InScSe2 (C2/m)

InScSe2 was modelled from InBiSe2 (C2/m) by replacing Bi by Sc.

Structure relaxed by r2SCAN in the program VASP. Relaxed separately: PBEsol (VASP) and the machine-learned potential PET-MAD-S 1.6.

Computing times, on virtual CPUs of a shared Intel Xeon server
Method | k-points | One run
r2SCAN (VASP) | 10×6×10 | 3.2 min on 8 CPUs
PBEsol (VASP) | 10×6×10 | 2.8 min on 4 CPUs
SCAN+rVV10 (VASP) | 10×6×10 | 7.5 min on 4 CPUs
HSE06 (VASP) | 10×6×10 | 3.3 h on 16 CPUs
PET-MAD-S 1.6 | n/a | under 1 s on 1 CPU
One run is the wall time to compute the 8-atom cell from scratch, at fixed geometry with those k-points, plus any analysis of its bands, orbitals and charges, which differs between methods. HSE06 (VASP) takes its exact exchange from every second k-point along each axis.

An atom moved by 1.2 Å as the cell relaxed, so its bonds may not be those that it was built with. The cell's proportions changed by 62% as it relaxed. To within 0.02 Å, the relaxed crystal has the higher symmetry P-3m1. In a test of crystals so near a higher symmetry, about one in twenty had stopped over 1 meV per atom short of its minimum. The density of states is a broadened average over interpolated bands, and can be 20% or more from the value at the Fermi level itself.

data_InScSe2
_symmetry_space_group_name_H-M 'C2/m'
_symmetry_Int_Tables_number 12
_cell_length_a 6.774
_cell_length_b 3.911
_cell_length_c 7.844
_cell_angle_alpha 90
_cell_angle_beta 90.01
_cell_angle_gamma 90
loop_
_atom_site_label
_atom_site_fract_x
_atom_site_fract_y
_atom_site_fract_z
Se1 0.6666 0 0.305
In1 0 0 0
Sc1 0 0 0.5

At 0 K, PET-MAD-S 1.6 finds it unstable, with imaginary vibration at the zone centre (down to 39i cm⁻¹).

Property | Method and value
Formation energy (eV/atom) | r2SCAN gives −1.339, PBEsol gives −1.150, PET-MAD-S 1.6 gives −1.344
Volume per atom (Å³) | r2SCAN gives 25.98, PBEsol gives 24.64, PET-MAD-S 1.6 gives 26.07
Bulk modulus (GPa) | PET-MAD-S 1.6 gives 38
Density of states within 0.4 eV of E_F (states/eV per atom) | r2SCAN gives 0.08, PBEsol gives 0.12

It has no band gap in r2SCAN, and the states at the Fermi level are mainly Sc d and Se p. It has none in HSE06 either.